Crystal record: Mg2GdLi (I4/mmm)

This crystal was modelled from Mg2GdAg (Fm-3m) by replacing Ag by Li.

Structure relaxed by PBEsol in the program VASP. Relaxed separately: the hybrid HSE06 (our DFT code).

Computing times, on virtual CPUs of a shared AMD EPYC server
Method | k-points | One run
PBEsol (VASP) | 7×7×5 | not given
TASK (VASP) | 7×7×5 | not given
r2SCAN (our DFT code) | 7×7×5 | 42 s on 1 CPU
HSEsol (our DFT code) | 6×6×4 | 39 s on 8 CPUs
HSE06 (our DFT code) | 6×6×4 | 36 s on 8 CPUs
One run is the wall time to compute the 8-atom cell from scratch, at fixed geometry with those k-points, plus any analysis of its bands, orbitals and charges, which differs between methods.

PBEsol: Without U the 4f levels lie too near the Fermi level. HSE06: An open 4f shell can settle in one of several states, which need not be the lowest. HSE06 tends to make a metal's bands too wide and its moments too large, so a GGA is often nearer to measurement. The density of states is a broadened average over interpolated bands, and can be 20% or more from the value at the Fermi level itself. Bulk Mg2GdLi was computed with one antiparallel order, which can lower its symmetry. At its relaxed geometry under PBEsol, the parallel order ends about 45 meV per magnetic atom higher, and no other order was tried.

The crystal is tetragonal (I4/mmm). Its 8-atom cell in JSON:
{"lattice_angstrom": [[0.0, 3.6662, 3.6662], [0.0, -3.6662, 3.6662], [7.1474, 0.0, 0.0]], "species": ["Mg", "Mg", "Mg", "Mg", "Li", "Li", "Gd", "Gd"], "fractional": [[0.5, 0.0, 0.25], [0.5, 0.0, 0.75], [0.0, 0.5, 0.75], [0.0, 0.5, 0.25], [0.0, 0.0, 0.5], [0.5, 0.5, 0.0], [0.0, 0.0, 0.0], [0.5, 0.5, 0.5]]}

Method | Formation energy (eV/atom) | Volume per atom (Å³) | Bulk modulus (GPa) | Density of states within 0.4 eV of E_F (states/eV per atom)
PBEsol | 0.014 | 24.02 | n/a | 1.36
HSE06 | 0.011 | 24.94 | 31 | 0.56

It has no band gap in PBEsol, and the states at the Fermi level are mainly Gd f and Gd d. It has none in HSEsol or HSE06 either.

At 0 K, PBEsol in our DFT code finds a vibration that is very soft or unstable, though the hybrid HSEsol in our DFT code finds no imaginary vibration at the zone centre. The machine-learned potential PET-OMat-S relaxes the crystal into a higher symmetry, or very nearly so.